Relaxed structures: YRh3B

In YRh3B, one Y atom in 7 was replaced by Zr or Hf. All runs used one cell of 35 atoms, in which the atoms and the lattice relaxed.

YRh3B (R-3m), relaxed in PBEsol (VASP):
{"group": "R-3m", "cell": {"a": 5.869, "c": 7.185}, "sites": [["B", "3b", 0, 0, 0.5], ["Rh", "9e", 0, 0.5, 0], ["Y", "3a", 0, 0, 0]]}

Zr substituting for Y in YRh3B (R-3m), 1 in 7, relaxed in PBEsol (VASP):
{"group": "R-3", "cell": {"a": 15.496, "c": 7.17}, "sites": [["B", "3b", 0, 0, 0.5], ["B", "18f", 0.0478, 0.2388, 0.167], ["Rh", "9e", 0, 0.5, 0], ["Rh", "18f", 0.0233, 0.1166, 0.3268], ["Rh", "18f", 0.0235, 0.6183, 0.335], ["Rh", "18f", 0.0698, 0.8603, 0.0002], ["Y", "18f", 0.0477, 0.2385, 0.6652], ["Zr", "3a", 0, 0, 0]]}

Hf substituting for Y in YRh3B (R-3m), 1 in 7, relaxed in PBEsol (VASP):
{"group": "R-3", "cell": {"a": 15.489, "c": 7.166}, "sites": [["B", "3b", 0, 0, 0.5], ["B", "18f", 0.0478, 0.2389, 0.167], ["Hf", "3a", 0, 0, 0], ["Rh", "9e", 0, 0.5, 0], ["Rh", "18f", 0.0232, 0.1163, 0.3259], ["Rh", "18f", 0.0234, 0.6181, 0.3353], ["Rh", "18f", 0.0695, 0.8608, 0.0002], ["Y", "18f", 0.0477, 0.2385, 0.6648]]}
